Orthorhombic HfVTi2N4 from first principles

This crystal was modelled from HfZrTi2N4 (Pmm2; itself made from ZrN by substitution) by replacing Zr by V.

How was it computed?
We optimised the atoms and lattice with plane-wave r2SCAN in our DFT code, keeping the symmetry. For comparison we relaxed it with the hybrid HSE06 (our DFT code).

Computing times, on virtual CPUs of a shared AMD EPYC server
Method | k-points | One run
r2SCAN (our DFT code) | 12×7×7 | 84 s on 1 CPU
r2SCAN+D3(BJ)+SOC (our DFT code) | 12×7×7 | 2.1 min on 2 CPUs
OFR2 (VASP) | 12×7×7 | not given
HSE06 (our DFT code) | 10×6×6 | 88 s on 4 CPUs
One run is the wall time to compute the 8-atom cell from scratch, at fixed geometry with those k-points, plus any analysis of its bands, orbitals and charges, which differs between methods.

The resistivity is only the part that phonons cause in a perfect, ordered crystal, by the Boltzmann equation with harmonic phonons and no thermal expansion. In tests, half of 74 compounds measured 1.1 to 2 times r2SCAN's value, or 1.2 to 2.1 times PBEsol's, in part from their defects. A quarter measured more, carbides often several times as much, and a few about a third less than was computed. Spin-orbit coupling is left out, and can matter with Hf: in tests with Ta, W, Re, Ir and Pt, leaving it out put the resistivity 4 to 36% low. With a mean free path under about 3 nm a real metal's resistivity begins to saturate. That is left out, and may be why PBEsol puts titanium's and vanadium's about 25% high. Vanadium's is 60% high in r2SCAN, which makes its coupling too strong. The mean over directions is the inverse of the mean conductivity, and is near a polycrystal's value. HSE06 tends to make a metal's bands too wide and its moments too large, so a GGA is often nearer to measurement.

Where are the atoms?
data_HfVTi2N4
_symmetry_space_group_name_H-M 'Pmm2'
_symmetry_Int_Tables_number 25
_cell_length_a 2.953
_cell_length_b 5.22
_cell_length_c 5.097
_cell_angle_alpha 90
_cell_angle_beta 90
_cell_angle_gamma 90
loop_
_atom_site_label
_atom_site_fract_x
_atom_site_fract_y
_atom_site_fract_z
N1 0 0.2485 0.0091
N2 0.5 0.2439 0.4919
Ti1 0.5 0 0.837
Ti2 0 0 0.3311
V1 0.5 0.5 0.1638
Hf1 0 0.5 0.6662

What does the calculation predict?
Method | Formation energy (eV/atom) | Volume per atom (Å³) | Resistivity from phonons at 300 K (mean over directions), in μΩ cm
r2SCAN | −1.629 | 9.82 | 54.8
HSE06 | −1.523 | 9.69 | n/a

It has no band gap in r2SCAN, and the states at the Fermi level are mainly Ti d and V d. It has none in HSE06 either. PBEsol in our DFT code disagrees on the resistivity from phonons at 300 K (mean over directions), giving 35.7 μΩ cm.

What is known of its stability?
At 0 K, r2SCAN finds no imaginary vibration in a supercell of 128 atoms.